Relaxed structures: MgB2O4

In MgB2O4, every Mg atom was replaced by Ca, Zn or Cd. Each began in the structure of MgB2O4, and the atoms and the lattice relaxed within its symmetry.

MgB2O4 (I4/m), relaxed in HSE06 (VASP):
{"group": "I4/m", "cell": {"a": 5.782, "c": 4.05}, "sites": [["B", "4d", 0, 0.5, 0.25], ["Mg", "2a", 0, 0, 0], ["O", "8h", 0.0865, 0.3354, 0]]}

MgB2O4 (I4/m), relaxed in r2SCAN+D3(BJ) (VASP):
{"group": "I4/m", "cell": {"a": 5.621, "c": 4.05}, "sites": [["B", "4d", 0, 0.5, 0.25], ["Mg", "2a", 0, 0, 0], ["O", "8h", 0.1067, 0.3402, 0]]}

CaB2O4 (I4/m), unstable to distortion according to a learned potential, relaxed in PBEsol (VASP):
{"group": "I4/m", "cell": {"a": 5.842, "c": 4.011}, "sites": [["B", "4d", 0, 0.5, 0.25], ["Ca", "2a", 0, 0, 0], ["O", "8h", 0.1222, 0.6419, 0.5]]}

CaB2O4 (I4/m), unstable to distortion according to a learned potential, relaxed in r2SCAN (VASP):
{"group": "I4/m", "cell": {"a": 5.851, "c": 4.0}, "sites": [["B", "4d", 0, 0.5, 0.25], ["Ca", "2a", 0, 0, 0], ["O", "8h", 0.1191, 0.6437, 0.5]]}

CaB2O4 (I4/m), unstable to distortion according to a learned potential, relaxed in r2SCAN+D3(BJ) (VASP):
{"group": "I4/m", "cell": {"a": 5.802, "c": 3.983}, "sites": [["B", "4d", 0, 0.5, 0.25], ["Ca", "2a", 0, 0, 0], ["O", "8h", 0.1175, 0.6472, 0.5]]}

ZnB2O4 (I4/m), relaxed in PBEsol (VASP):
{"group": "I4/m", "cell": {"a": 5.76, "c": 4.076}, "sites": [["B", "4d", 0, 0.5, 0.25], ["O", "8h", 0.0897, 0.3357, 0], ["Zn", "2a", 0, 0, 0]]}

ZnB2O4 (I4/m), relaxed in r2SCAN (VASP):
{"group": "I4/m", "cell": {"a": 5.731, "c": 4.068}, "sites": [["B", "4d", 0, 0.5, 0.25], ["O", "8h", 0.0935, 0.337, 0], ["Zn", "2a", 0, 0, 0]]}

ZnB2O4 (I4/m), relaxed in r2SCAN+D3(BJ) (VASP):
{"group": "I4/m", "cell": {"a": 5.665, "c": 4.056}, "sites": [["B", "4d", 0, 0.5, 0.25], ["O", "8h", 0.1006, 0.3386, 0], ["Zn", "2a", 0, 0, 0]]}

CdB2O4 (I4/m), relaxed in PBEsol (VASP):
{"group": "I4/m", "cell": {"a": 5.969, "c": 4.062}, "sites": [["B", "4d", 0, 0.5, 0.25], ["Cd", "2a", 0, 0, 0], ["O", "8h", 0.1104, 0.3558, 0]]}

CdB2O4 (I4/m), relaxed in r2SCAN (VASP):
{"group": "I4/m", "cell": {"a": 5.933, "c": 4.052}, "sites": [["B", "4d", 0, 0.5, 0.25], ["Cd", "2a", 0, 0, 0], ["O", "8h", 0.1161, 0.3592, 0]]}

CdB2O4 (I4/m), relaxed in r2SCAN+D3(BJ) (VASP):
{"group": "I4/m", "cell": {"a": 5.863, "c": 4.037}, "sites": [["B", "4d", 0, 0.5, 0.25], ["Cd", "2a", 0, 0, 0], ["O", "8h", 0.1226, 0.3617, 0]]}

CdB2O4 (I4/m), held on the lattice of MgB2O4, relaxed in HSE06 (VASP):
{"group": "I4/m", "cell": {"a": 5.782, "c": 4.05}, "sites": [["B", "4d", 0, 0.5, 0.25], ["Cd", "2a", 0, 0, 0], ["O", "8h", 0.1259, 0.3635, 0]]}

CdB2O4 (I4/m), held on the lattice of MgB2O4, relaxed in PBEsol (VASP):
{"group": "I4/m", "cell": {"a": 5.706, "c": 4.065}, "sites": [["B", "4d", 0, 0.5, 0.25], ["Cd", "2a", 0, 0, 0], ["O", "8h", 0.1334, 0.3653, 0]]}

CdB2O4 (I4/m), held on the lattice of MgB2O4, relaxed in r2SCAN (VASP):
{"group": "I4/m", "cell": {"a": 5.688, "c": 4.06}, "sites": [["B", "4d", 0, 0.5, 0.25], ["Cd", "2a", 0, 0, 0], ["O", "8h", 0.132, 0.6363, 0.5]]}

CdB2O4 (I4/m), held on the lattice of MgB2O4, relaxed in r2SCAN+D3(BJ) (VASP):
{"group": "I4/m", "cell": {"a": 5.621, "c": 4.05}, "sites": [["B", "4d", 0, 0.5, 0.25], ["Cd", "2a", 0, 0, 0], ["O", "8h", 0.1297, 0.6413, 0.5]]}
